Relaxed structures: SiS2

In SiS2, every S atom was replaced by O, Se or Te. Each began in the structure of SiS2, and the atoms and the lattice relaxed within its symmetry.

SiO2 (P21/c), relaxed in r2SCAN (VASP):
{"group": "P2_1/c", "cell": {"a": 3.529, "b": 7.555, "c": 5.231, "beta": 90.01}, "sites": [["O", "4e", 0.2499, 0.705, 0.8372], ["O", "4e", 0.25, 0.0857, 0.976], ["Si", "4e", 0.2501, 0.6366, 0.5449]]}

SiO2 (started in P21/c), relaxed in PBEsol (VASP) (doubtful: it relaxed to a cell whose proportions differ from the given one's by over 8%):
{"group": "Pnma", "cell": {"a": 5.274, "b": 3.535, "c": 7.632}, "sites": [["O", "4c", 0.021, 0.25, 0.0857], ["O", "4c", 0.1699, 0.25, 0.7079], ["Si", "4c", 0.0404, 0.75, 0.1368]]}

SiSe2 (P21/c), relaxed in r2SCAN (VASP):
{"group": "P2_1/c", "cell": {"a": 7.845, "b": 8.001, "c": 15.686, "beta": 102.36}, "sites": [["Se", "4e", 0.0829, 0.1251, 0.9218], ["Se", "4e", 0.0882, 0.6132, 0.9065], ["Se", "4e", 0.2273, 0.6231, 0.2349], ["Se", "4e", 0.2607, 0.1372, 0.2501], ["Se", "4e", 0.4102, 0.1317, 0.5837], ["Se", "4e", 0.4176, 0.6167, 0.5763], ["Si", "4e", 0.0584, 0.1392, 0.3366], ["Si", "4e", 0.1976, 0.1289, 0.6647], ["Si", "4e", 0.365, 0.1297, 0.0007]]}

SiSe2 (P21/c), relaxed in PBEsol (VASP):
{"group": "P2_1/c", "cell": {"a": 7.781, "b": 8.031, "c": 15.069, "beta": 103.07}, "sites": [["Se", "4e", 0.0748, 0.1254, 0.9232], ["Se", "4e", 0.0884, 0.6151, 0.91], ["Se", "4e", 0.2315, 0.6215, 0.2418], ["Se", "4e", 0.2685, 0.135, 0.2516], ["Se", "4e", 0.4167, 0.1253, 0.5817], ["Se", "4e", 0.4241, 0.6106, 0.5845], ["Si", "4e", 0.0569, 0.137, 0.3365], ["Si", "4e", 0.2022, 0.1276, 0.6655], ["Si", "4e", 0.3652, 0.1303, 0.0005]]}

SiTe2 (P21/c), relaxed in r2SCAN (VASP):
{"group": "P2_1/c", "cell": {"a": 8.66, "b": 8.953, "c": 16.325, "beta": 103.74}, "sites": [["Si", "4e", 0.0572, 0.1354, 0.3372], ["Si", "4e", 0.2014, 0.1285, 0.666], ["Si", "4e", 0.3634, 0.1303, 0.0006], ["Te", "4e", 0.0728, 0.1281, 0.9238], ["Te", "4e", 0.0879, 0.6147, 0.9116], ["Te", "4e", 0.2293, 0.6181, 0.2439], ["Te", "4e", 0.2689, 0.136, 0.2532], ["Te", "4e", 0.4139, 0.1257, 0.5816], ["Te", "4e", 0.4311, 0.6071, 0.5871]]}

SiTe2 (P21/c), relaxed in PBEsol (VASP) (doubtful: it relaxed to a cell whose proportions differ from the given one's by over 8%):
{"group": "P2_1/c", "cell": {"a": 8.515, "b": 9.061, "c": 15.212, "beta": 105.12}, "sites": [["Si", "4e", 0.057, 0.1308, 0.3384], ["Si", "4e", 0.2062, 0.1269, 0.6687], ["Si", "4e", 0.3627, 0.1306, 0.0012], ["Te", "4e", 0.0602, 0.1306, 0.9256], ["Te", "4e", 0.0911, 0.6169, 0.9186], ["Te", "4e", 0.2341, 0.6141, 0.2568], ["Te", "4e", 0.2835, 0.1358, 0.2582], ["Te", "4e", 0.4214, 0.1202, 0.5791], ["Te", "4e", 0.4389, 0.6013, 0.5983]]}

SiSe2 (P21/c), held on the lattice of SiS2, relaxed in r2SCAN (VASP):
{"group": "P2_1/c", "cell": {"a": 7.38, "b": 7.517, "c": 15.058, "beta": 101.94}, "sites": [["Se", "4e", 0.0677, 0.1175, 0.9206], ["Se", "4e", 0.0843, 0.6251, 0.911], ["Se", "4e", 0.2358, 0.626, 0.247], ["Se", "4e", 0.283, 0.1209, 0.252], ["Se", "4e", 0.4172, 0.617, 0.5854], ["Se", "4e", 0.4269, 0.1134, 0.5799], ["Si", "4e", 0.0584, 0.1352, 0.3342], ["Si", "4e", 0.2127, 0.1302, 0.667], ["Si", "4e", 0.3628, 0.1324, 0.9993]]}

SiSe2 (P21/c), held on the lattice of SiS2, relaxed in PBEsol (VASP):
{"group": "P2_1/c", "cell": {"a": 7.338, "b": 7.533, "c": 14.665, "beta": 102.35}, "sites": [["Se", "4e", 0.0592, 0.1158, 0.9211], ["Se", "4e", 0.0852, 0.6268, 0.9135], ["Se", "4e", 0.2385, 0.6255, 0.2524], ["Se", "4e", 0.2904, 0.1183, 0.2537], ["Se", "4e", 0.4212, 0.6151, 0.5906], ["Se", "4e", 0.4305, 0.1092, 0.5783], ["Si", "4e", 0.0576, 0.1344, 0.3341], ["Si", "4e", 0.2153, 0.1298, 0.6681], ["Si", "4e", 0.3608, 0.132, 0.9991]]}
